Computed properties of B3AlNP3 (Amm2)

This crystal was derived from Ga3AlNP3 (Amm2; itself made from GaP by substitution) by replacing Ga by B.

Structure relaxed by r2SCAN in the program VASP. Also run on that structure: the hybrid HSE06 (VASP). Relaxed separately: PBEsol (VASP).

Computing times, on virtual CPUs of a shared Intel Xeon server
Method | k-points | One run
r2SCAN (VASP) | 11×7×7 | 2.8 min on 1 CPU
PBEsol (VASP) | 11×7×7 | 83 s on 1 CPU
r2SCAN+rVV10 (VASP) | 11×7×7 | 3.8 min on 1 CPU
HSE06 (VASP) | 6×4×4 | 3.2 min on 16 CPUs
MN12-SX (VASP) | 6×4×4 | 2.7 min on 16 CPUs
One run is the wall time to compute the 8-atom cell from scratch, at fixed geometry with those k-points, plus any analysis of its bands, orbitals and charges, which differs between methods.

The formation energy's elemental references include orthorhombic P. The hardness isn't simulated, but is estimated as 0.151 times the shear modulus, by Teter's empirical rule. In tests on known covalent crystals, that was typically within 20% of the measured hardness, and at times 50% off. It leaves out the hardening of real samples by alloying, dopants and other defects.

Orthorhombic, Amm2 (No. 38), with a = 3.194 Å, b = 6.417 Å, c = 9.180 Å
N 2b (1/2, 0, 0.355)
Al 2a (0, 0, 0.469)
P 4d (0, 0.233, 0.135), 2b (1/2, 0, 0.880)
B 2a (0, 0, 0.004), 4e (1/2, 0.219, 0.260)

At 0 K, PBEsol finds no imaginary vibration at the zone centre.

Property | r2SCAN | HSE06 | PBEsol
Band gap (eV) | 0.61 | 1.15 | 0.23
Formation energy (eV/atom) | −0.517 | n/a | −0.462
Volume per atom (Å³) | 11.76 | n/a | 11.68
Bulk modulus (GPa) | 165 | n/a | 162
Vickers hardness estimate (GPa) | 20.7 | n/a | 18.9
Harmonic-mean electron mass (m_e) | 0.334 | n/a | n/a

In r2SCAN the gap is direct; the valence edge is mainly P p and B p; the conduction edge is mainly N s and B p. GAM in the program VASP disagrees on the formation energy, giving −0.116 eV/atom. The machine-learned potential SevenNet-0 disagrees on the Vickers hardness estimate, giving 7.5 GPa.